Computed properties of LuCdGe (P63mc)

LuCdGe was derived from LuAuGe (P63mc) by replacing Au by Cd.

How was it computed?
The geometry is from PBEsol (420 eV cutoff) under symmetry constraints. Values from the machine-learned potential MACE-MPA-0 follow a separate relaxation.

Computing times, on virtual CPUs of a shared Intel Xeon (Granite Rapids) server
Method | k-points | One run
PBEsol | 10×10×5 | 2.1 min on 1 CPU
r2SCAN | 10×10×5 | 83 s on 1 CPU
MACE-MPA-0 | n/a | under 1 s on 1 CPU
One run is the wall time to compute the 6-atom cell from scratch, at fixed geometry with those k-points, plus any analysis of its bands, orbitals and charges, which differs between methods.

A machine-learned potential finds that this structure, once disturbed, distorts and gains at least 79 meV per atom. PBEsol: This metal's shear constants change too much with the k-mesh or smearing to give. The plasma energy is the unscreened one, from the bands' slopes on the Fermi surface, which was sampled on a fine grid of its own, and not on the k-mesh. It is not the plasmon's energy, which is shifted by transitions between bands. Among metals that have been measured, Drude fits to optical data mostly come within 10% of such values for simple and noble metals. They are up to about 40% lower for transition metals and their compounds, and lower still for strongly correlated ones. The mean over directions is a root mean square. The product ρλ of resistivity and mean free path follows from the Fermi surface alone, which was sampled on a fine grid of its own, and not on the k-mesh. It assumes one mean free path λ for all electrons, and gives neither ρ nor λ by itself. The smaller it is, the less resistivity a thin film's or wire's surfaces add. As a guide to real films it is rough: among metals that have been measured, fits to resistivity against thickness match it for some, and are larger for most, at times tenfold. The mean over directions is a harmonic one.

Where are the atoms?
Hexagonal, P63mc (No. 186), with a = 4.652 Å, c = 6.537 Å
Ge 2b (1/3, 2/3, 0.251)
Lu 2a (0, 0, 0.494)
Cd 2b (2/3, 1/3, 0.237)

What is known of its stability?
At 0 K, PBEsol finds no imaginary vibration at the zone centre.

What does the calculation predict?
Method | Formation energy (eV/atom) | Volume per atom (Å³) | Drude plasma energy (mean over directions), in eV | Resistivity times mean free path, ρλ (mean over directions), in 10⁻¹⁶ Ω m²
PBEsol | −0.401 | 20.42 | 4.34 | 17.4
MACE-MPA-0 | −0.360 | 21.77 | n/a | n/a

It has no band gap in PBEsol.